Relaxed structures: LaY5As6

One point defect at a time was put into LaY5As6: La-on-Y antisite (site 3 of 3); As interstitial. The perfect cell has 36 atoms. Its lattice was held, and the atoms relaxed.

A neutral La-on-Y antisite (site 3 of 3) in LaY5As6 (C2/m), 36-atom cell, relaxed in r2SCAN:
36
Lattice="1.1996 -6.2483 6.8015 1.1996 6.2483 6.8015 -9.6236 0 6.8004" pbc="T T T"
Y -1.22 -2.055 3.391
Y -4.796 -0.011 3.41
Y -1.206 2.065 3.398
As -7.132 -0.05 5.114
As 0.046 0.001 5.067
Y -2.408 -4.156 6.801
Y -6 -2.095 6.808
Y 1.184 -2.095 6.794
La -2.408 0 6.801
Y -6.006 2.088 6.817
Y 1.189 2.088 6.786
Y -2.408 4.159 6.801
As -4.726 -4.115 8.518
As -1.182 -2.129 8.534
As -4.862 0.001 8.535
As -1.182 2.129 8.53
As -4.783 4.119 8.54
Y -3.596 -2.055 10.211
Y -7.22 0.013 10.201
Y -0.02 -0.011 10.192
Y -3.61 2.065 10.204
Y -7.22 4.163 10.201
As -2.434 -4.119 11.874
As -6.017 -2.083 11.909
As 1.166 -2.129 11.864
As -2.354 0.001 11.877
As -6.042 2.127 11.874
As 1.109 2.134 11.886
As -2.435 4.119 11.87
La -4.798 0.012 13.612
La 2.381 0.012 13.593
As -7.198 -4.122 15.331
As -7.308 -0.05 15.289
As -0.063 0.001 15.328
As -7.223 4.165 15.296
La -6.02 2.059 17.003

A neutral La-on-Y antisite (site 3 of 3) in LaY5As6 (C2/m), 36-atom cell, relaxed in PBEsol:
36
Lattice="1.1838 -6.164 6.7131 1.1838 6.164 6.7131 -9.4924 0 6.7114" pbc="T T T"
Y -1.203 -2.021 3.345
Y -4.731 -0.012 3.367
Y -1.19 2.032 3.354
As -7.037 -0.049 5.05
As 0.044 0.001 5.004
Y -2.375 -4.098 6.713
Y -5.917 -2.072 6.724
Y 1.167 -2.072 6.701
La -2.375 0 6.713
Y -5.925 2.061 6.727
Y 1.175 2.061 6.699
Y -2.375 4.102 6.713
As -4.661 -4.061 8.412
As -1.166 -2.1 8.423
As -4.794 0.001 8.421
As -1.167 2.099 8.42
As -4.718 4.065 8.43
Y -3.547 -2.021 10.08
Y -7.121 0.012 10.068
Y -0.019 -0.012 10.058
Y -3.56 2.032 10.071
As -2.4 -4.065 11.718
As 1.152 -2.099 11.708
As -2.322 0.003 11.727
As -5.958 2.096 11.718
As 1.095 2.103 11.726
As -2.4 4.064 11.715
As -5.935 -2.053 11.752
La -4.731 0.014 13.438
La 2.348 0.014 13.413
As -7.101 -4.068 15.131
As -7.205 -0.049 15.087
As -0.061 0.003 15.124
As -7.124 4.111 15.098
Y -5.937 -2.051 16.781
La -5.937 2.028 16.781

A neutral As interstitial in LaY5As6 (C2/m), 36-atom cell, relaxed in r2SCAN:
37
Lattice="1.1996 -6.2483 6.8015 1.1996 6.2483 6.8015 -9.6236 0 6.8004" pbc="T T T"
As 0.046 0.206 4.992
As -0.618 -2.022 5.826
La 1.162 -6.194 6.847
Y -6.097 -2.03 6.82
La -2.525 0.019 6.772
Y -6.018 2.116 6.848
Y 1.167 2.164 6.856
As -1.37 -6.137 8.481
As -4.914 0.025 8.547
As -1.286 2.123 8.48
As -4.85 4.171 8.549
As -4.837 -4.029 8.562
As -8.471 -2.066 8.584
As -1.275 -2.076 8.672
As -8.368 2.09 8.665
Y -0.249 4.236 9.998
Y -3.698 -6.186 10.214
Y -7.189 -4.08 10.242
Y -0.108 -4.092 10.2
Y -3.665 -2.004 10.25
Y -7.202 0.01 10.247
Y -0.116 0.003 10.178
Y -3.701 2.102 10.205
Y -7.225 4.24 10.302
As 1.14 2.061 11.755
As -2.67 4.172 11.817
As -6.025 -6.169 11.922
As -2.508 -4.079 11.888
As -6.031 -2.069 11.944
As 1.121 -2.07 11.901
As -2.423 0.069 11.892
As -6.104 2.163 11.922
Y -1.284 -2.04 13.589
Y -1.35 2.157 13.594
La -4.817 0.088 13.655
Y -8.022 -2.022 13.975
As -7.253 0.158 15.468

A neutral As interstitial in LaY5As6 (C2/m), 36-atom cell, relaxed in PBEsol:
37
Lattice="1.1838 -6.164 6.7131 1.1838 6.164 6.7131 -9.4924 0 6.7114" pbc="T T T"
As 0.042 0.161 4.961
As -0.691 -2.039 5.909
Y -6.019 -2.002 6.733
La -2.522 0.06 6.678
La 1.144 -6.108 6.754
Y 1.146 2.136 6.763
As -1.343 -6.061 8.373
As -4.858 0.031 8.433
As -1.264 2.105 8.381
As -4.781 4.118 8.437
As -4.779 -3.977 8.451
As -1.243 -2.058 8.529
As -8.357 -2.033 8.474
As -8.249 2.064 8.547
Y -0.214 4.188 9.908
Y -0.102 0.004 10.035
Y -3.642 -6.098 10.076
Y -0.081 -4.055 10.065
Y -7.089 -4.019 10.115
Y -3.621 -1.969 10.089
Y -7.113 0.009 10.121
Y -3.647 2.069 10.069
As 1.122 2.043 11.601
As -2.469 -4.005 11.708
As 1.106 -2.039 11.737
As -2.395 0.044 11.716
As -2.629 4.12 11.664
As -5.942 -6.081 11.768
As -5.907 -2.035 11.76
As -6.023 2.133 11.762
Y -1.259 -2.012 13.414
Y -1.375 2.081 13.401
Y -4.75 -4.071 13.469
La -4.75 0.087 13.477
Y -7.866 -1.977 13.739
As -7.146 0.171 15.269
Y -5.943 -1.971 16.871
